Crystal record: Mg3CdCu6Ga2 (P3m1)

This crystal was built from Mg2Cu3Ga (P63/mmc) by replacing 25% of the Mg by Cd in an ordered pattern.

Our DFT code relaxed the cell in r2SCAN, with our DFT code's soft PAW datasets, plane waves to 500 eV, Gaussian smearing of 0.1 eV. A copy was also relaxed with the machine-learned potential SevenNet-l3i5.

Computing times, on virtual CPUs of a shared AMD EPYC server
Method | k-points | One run
r2SCAN (our DFT code) | 8×8×5 | 2.2 min on 1 CPU
r2SCAN (GPAW) | 8×8×5 | not given
r2SCAN+D4 (our DFT code) | 8×8×5 | 2.4 min on 4 CPUs
HSE06 (our DFT code) | 8×8×5 | 2.1 min on 12 CPUs
SevenNet-l3i5 | n/a | 1.2 s on 1 CPU
One run is the wall time to compute the 12-atom cell from scratch, at fixed geometry with those k-points, plus any analysis of its bands, orbitals and charges, which differs between methods.

The density of states is a broadened average over interpolated bands, and can be 20% or more from the value at the Fermi level itself.

The crystal is trigonal (P3m1). Its primitive cell in POSCAR format:
Mg3CdCu6Ga2
1.0
5.0622 0 0
-2.5311 4.384 0
0 0 7.8713
Cd Mg Cu Ga
1 3 6 2
Direct
0.3333 0.6667 0.062
0.6667 0.3333 0.9386
0.6667 0.3333 0.5627
0.3333 0.6667 0.4353
0.8288 0.6575 0.2513
0.1711 0.3422 0.7489
0.1711 0.8289 0.7489
0.8288 0.1712 0.2513
0.3425 0.1712 0.2513
0.6578 0.8289 0.7489
0 0 0.9998
0 0 0.5011

Property | Method and value
Formation energy (eV/atom) | r2SCAN gives −0.204, SevenNet-l3i5 gives −0.189
Volume per atom (Å³) | r2SCAN gives 14.56, SevenNet-l3i5 gives 15.03
Bulk modulus (GPa) | SevenNet-l3i5 gives 94
Density of states within 0.4 eV of E_F (states/eV per atom) | r2SCAN gives 0.22

It has no band gap in r2SCAN. It has none in HSE06 either.

At 0 K, SevenNet-l3i5 finds no imaginary vibration in a supercell of 48 atoms. Its r2SCAN energy of mixing from Mg2Cu3Ga and Cd2Cu3Ga in the P63/mmc structure is −7 meV/atom.